Sr2SOCl2 (C2)

This crystal was built from CaOCl (C2/m) by replacing 50% of the O by S in an ordered pattern, then replacing Ca by Sr.

Method
Structure relaxed by HSE06+D3 in the program VASP. Relaxed separately: r2SCAN+D3(BJ) (VASP).

Computing times, on virtual CPUs of a shared Intel Xeon server
Method | k-points | One run
HSE06+D3 (VASP) | 4×4×2 | 7.3 min on 2 CPUs
r2SCAN+D3(BJ) (VASP) | 7×7×3 | 3.8 min on 1 CPU
HSE12s (VASP) | 4×4×2 | 1.9 min on 6 CPUs
RPA@r2SCAN (VASP) | n/a | 1.9 h on 16 CPUs
HSE06+BSE (VASP) | 7×7×3 | 16 min on 16 CPUs
One run is the wall time to compute the 6-atom cell from scratch, at fixed geometry with those k-points, plus any analysis of its bands, orbitals and charges, which differs between methods. Semilocal runs correct the energies, forces and stresses of HSE06+D3 (VASP) and HSE12s (VASP) for a coarse k-mesh, and a single run's time leaves them out. The time of a method with +BSE in its name includes its semilocal bands and screening, but not the run whose gap it borrows. The RPA's time for a cell covers about twenty starts of its program, on the primitive cell and several k-meshes, which count as one run.

The cell's proportions changed by 24% as it relaxed. A machine-learned potential finds that this structure, once disturbed, distorts and gains at least 35 meV per atom. The formation energy's elemental references include the S8 molecule. HSE06+D3 (VASP): In tests on layered crystals, this functional mostly had a layer's own lattice within 1%, but put the layers 2 to 3% too far apart. The HSE06+D3 k-mesh is coarse, which can put its gap about 0.05 eV off.

Structure
The crystal is monoclinic (C2). Its primitive cell in fractional coordinates:
a, b, c = 4.543, 4.543, 7.92 Å; α, β, γ = 90.46°, 90.46°, 64.71°
S 0.599 0.401 0
O 0.2559 0.7441 0
Cl 0.2151 0.1418 0.3684
Cl 0.8582 0.7849 0.6316
Sr 0.2102 0.1384 0.7784
Sr 0.8616 0.7898 0.2216

Properties
Property | Method and value
Band gap (eV) | HSE06+D3 gives 3.55, r2SCAN+D3(BJ) gives 2.47
Formation energy (eV/atom) | r2SCAN+D3(BJ) gives −2.438
Volume per atom (Å³) | HSE06+D3 gives 24.63, r2SCAN+D3(BJ) gives 24.39
Harmonic-mean electron mass (m_e) | HSE06+D3 gives 0.815, r2SCAN+D3(BJ) gives 0.851

In HSE06+D3 the gap is indirect; the valence edge is mainly O p and S p. TASK in the program GPAW has no result, as it didn't converge within the allowed steps. The machine-learned potential MACE-MPA-0+D3(BJ) has no result, as it relaxes the parent to another structure. Excitons were added by the Bethe-Salpeter equation (HSE06+BSE, in VASP), on r2SCAN bands moved rigidly to the gap of HSE06+D3. In tests, such excitons' binding energies lay 10 to 90% above those of published calculations. The ions are held still. In a polar crystal their screening weakens the real binding, at times severalfold if it is well under 1 eV. In HSE06+BSE, the lowest direct exciton's binding energy is 1.85 eV. The binding energy counts from the smallest direct gap, and that exciton is dark or weak.

Stability
At 0 K, rev-vdW-DF2 in the program VASP finds it unstable, with imaginary vibration at the zone centre (down to 80i cm⁻¹). The RPA's numerical error is about 5 meV per atom in a crystal with a clear gap and 15 in one without, or at times three times that, so it doesn't resolve smaller differences. In RPA@r2SCAN (VASP), at the HSE06+D3 geometry, this crystal's formation energy from the elements is −2.400 eV/atom.